Computed properties of AgHg2InSe2S2 (Fmm2)

This crystal was derived from AgHg2InS4 (I-42m) by replacing 50% of the S by Se in an ordered pattern.

How was it computed?
VASP relaxed the cell in r2SCAN, with PBE PAW potentials (S, Se, Ag, In_d, Hg), a 450 eV cutoff, Gaussian smearing of 0.02 eV. That geometry also served for the hybrid HSE06 (VASP). A copy was also relaxed with PBEsol (VASP).

Computing times, on virtual CPUs of a shared Intel Xeon server
Method | k-points | One run
r2SCAN (VASP) | 6×6×6 | not given
r2SCAN (GPAW) | 6×6×6 | 9.7 min on 8 CPUs
PBEsol (VASP) | 6×6×6 | not given
SCAN (VASP) | 6×6×6 | not given
mBEEF (VASP) | 6×6×6 | not given
SCAN0 (VASP) | 3×3×3 | not given
HSE06 (VASP) | 3×3×3 | not given
One run is the wall time to compute the 8-atom cell from scratch, at fixed geometry with those k-points, plus any analysis of its bands, orbitals and charges, which differs between methods.

Spin-orbit coupling is left out of the properties listed below, though the crystal holds Hg. The formation energy's elemental references include the S8 molecule.

Where are the atoms?
The crystal is orthorhombic (Fmm2). Its primitive cell in POSCAR format:
AgHg2InSe2S2
1.0
-3.014 3.014 5.9437
3.014 -3.014 5.9437
3.0185 3.0185 -5.9437
Se S Ag In Hg
2 2 1 1 2
Direct
0.1255 0.6314 0
0.6314 0.1255 0
0.379 0.379 0.5182
0.8607 0.8607 0.4818
0.0166 0.0166 0
0.5 0.5 0
0.2434 0.7434 0.5
0.7434 0.2434 0.5

What does the calculation predict?
Band gap (eV): r2SCAN gives 0.11, HSE06 gives 0.66, PBEsol gives 0.02
Formation energy (eV/atom): r2SCAN gives −0.382, PBEsol gives −0.290
Volume per atom (Å³): r2SCAN gives 27.04, PBEsol gives 26.34

The r2SCAN gap is so narrow that the bands may be crossed or inverted. SCAN0 typically makes a semiconductor's gap 0.7 eV too wide. The hybrid SCAN0 in the program VASP disagrees on the band gap, giving 1.30 eV.

What is known of its stability?
At 0 K, the machine-learned potential PET-MAD-S 1.6 finds a vibration that is very soft or unstable. Its r2SCAN energy of mixing from AgHg2InS4 and AgHg2InSe4 in the I-42m structure is +4 meV/atom.